Relaxed structures: Hf2Pt9Bi

One point defect at a time was put into Hf2Pt9Bi: Pt vacancy (site 2 of 4); Pt vacancy (site 3 of 4); Hf-on-Pt antisite (site 3 of 4). The perfect cell has 24 atoms. Its lattice was held, and the atoms relaxed.

Hf2Pt9Bi (P4/mmm), relaxed in r2SCAN:
{"group": "P4/mmm", "cell": {"a": 4.043, "c": 12.219}, "sites": [["Bi", "1a", 0, 0, 0], ["Hf", "2g", 0, 0, 0.3373], ["Pt", "1c", 0.5, 0.5, 0], ["Pt", "2e", 0, 0.5, 0.5], ["Pt", "2h", 0.5, 0.5, 0.3378], ["Pt", "4i", 0, 0.5, 0.1798]]}

Hf2Pt9Bi (P4/mmm), relaxed in PBEsol:
{"group": "P4/mmm", "cell": {"a": 4.022, "c": 12.14}, "sites": [["Bi", "1a", 0, 0, 0], ["Hf", "2g", 0, 0, 0.3371], ["Pt", "1c", 0.5, 0.5, 0], ["Pt", "2e", 0, 0.5, 0.5], ["Pt", "2h", 0.5, 0.5, 0.3376], ["Pt", "4i", 0, 0.5, 0.179]]}

A neutral Pt vacancy (site 2 of 4) in Hf2Pt9Bi (P4/mmm), 24-atom cell, relaxed in r2SCAN:
{"group": "Fmmm", "cell": {"a": 8.087, "b": 8.087, "c": 24.439}, "sites": [["Bi", "8d", 0.25, 0, 0.25], ["Hf", "16n", 0.2448, 0, 0.0798], ["Pt", "4b", 0, 0, 0.5], ["Pt", "8c", 0, 0.25, 0.25], ["Pt", "8e", 0.25, 0.25, 0], ["Pt", "8i", 0, 0, 0.1583], ["Pt", "8i", 0, 0, 0.3404], ["Pt", "16j", 0.25, 0.25, 0.1585], ["Pt", "16m", 0, 0.2478, 0.0797]]}

A neutral Pt vacancy (site 2 of 4) in Hf2Pt9Bi (P4/mmm), 24-atom cell, relaxed in PBEsol:
{"group": "Fmmm", "cell": {"a": 8.043, "b": 8.043, "c": 24.279}, "sites": [["Bi", "8d", 0.25, 0, 0.25], ["Hf", "16n", 0.2443, 0, 0.0798], ["Pt", "4b", 0, 0, 0.5], ["Pt", "8c", 0, 0.25, 0.25], ["Pt", "8e", 0.25, 0.25, 0], ["Pt", "8i", 0, 0, 0.1588], ["Pt", "8i", 0, 0, 0.3401], ["Pt", "16j", 0.25, 0.25, 0.159], ["Pt", "16m", 0, 0.2488, 0.0799]]}

A neutral Pt vacancy (site 3 of 4) in Hf2Pt9Bi (P4/mmm), 24-atom cell, relaxed in r2SCAN:
{"group": "I4mm", "cell": {"a": 5.718, "c": 24.439}, "sites": [["Bi", "4b", 0, 0.5, 0.0011], ["Hf", "4b", 0, 0.5, 0.1692], ["Hf", "4b", 0, 0.5, 0.3305], ["Pt", "2a", 0, 0, 0.0044], ["Pt", "2a", 0, 0, 0.3289], ["Pt", "2a", 0, 0, 0.4946], ["Pt", "2a", 0, 0, 0.6683], ["Pt", "2a", 0, 0, 0.8318], ["Pt", "8c", 0.2456, 0.2456, 0.0924], ["Pt", "8c", 0.249, 0.249, 0.2486], ["Pt", "8c", 0.2494, 0.2494, 0.9095]]}

A neutral Pt vacancy (site 3 of 4) in Hf2Pt9Bi (P4/mmm), 24-atom cell, relaxed in PBEsol:
{"group": "I4mm", "cell": {"a": 5.688, "c": 24.279}, "sites": [["Bi", "4b", 0, 0.5, 0.001], ["Hf", "4b", 0, 0.5, 0.169], ["Hf", "4b", 0, 0.5, 0.3306], ["Pt", "2a", 0, 0, 0.0034], ["Pt", "2a", 0, 0, 0.3292], ["Pt", "2a", 0, 0, 0.4961], ["Pt", "2a", 0, 0, 0.6682], ["Pt", "2a", 0, 0, 0.8319], ["Pt", "8c", 0.246, 0.246, 0.0916], ["Pt", "8c", 0.2491, 0.2491, 0.2486], ["Pt", "8c", 0.2497, 0.2497, 0.91]]}

A neutral Hf-on-Pt antisite (site 3 of 4) in Hf2Pt9Bi (P4/mmm), 24-atom cell, relaxed in r2SCAN:
{"group": "I4mm", "cell": {"a": 5.718, "c": 24.439}, "sites": [["Bi", "4b", 0, 0.5, 0.0032], ["Hf", "2a", 0, 0, 0.166], ["Hf", "4b", 0, 0.5, 0.1705], ["Hf", "4b", 0, 0.5, 0.3324], ["Pt", "2a", 0, 0, 0.3308], ["Pt", "2a", 0, 0, 0.4928], ["Pt", "2a", 0, 0, 0.6702], ["Pt", "2a", 0, 0, 0.8324], ["Pt", "2a", 0, 0, 0.995], ["Pt", "8c", 0.2462, 0.2462, 0.5905], ["Pt", "8c", 0.2481, 0.2481, 0.7501], ["Pt", "8c", 0.2496, 0.2496, 0.4096]]}

A neutral Hf-on-Pt antisite (site 3 of 4) in Hf2Pt9Bi (P4/mmm), 24-atom cell, relaxed in PBEsol:
{"group": "I4mm", "cell": {"a": 5.688, "c": 24.279}, "sites": [["Bi", "4b", 0, 0.5, 0.0023], ["Hf", "2a", 0, 0, 0.1661], ["Hf", "4b", 0, 0.5, 0.17], ["Hf", "4b", 0, 0.5, 0.3323], ["Pt", "2a", 0, 0, 0.331], ["Pt", "2a", 0, 0, 0.4938], ["Pt", "2a", 0, 0, 0.6698], ["Pt", "2a", 0, 0, 0.8326], ["Pt", "2a", 0, 0, 0.9966], ["Pt", "8c", 0.2461, 0.2461, 0.5898], ["Pt", "8c", 0.2479, 0.2479, 0.7502], ["Pt", "8c", 0.2497, 0.2497, 0.4102]]}
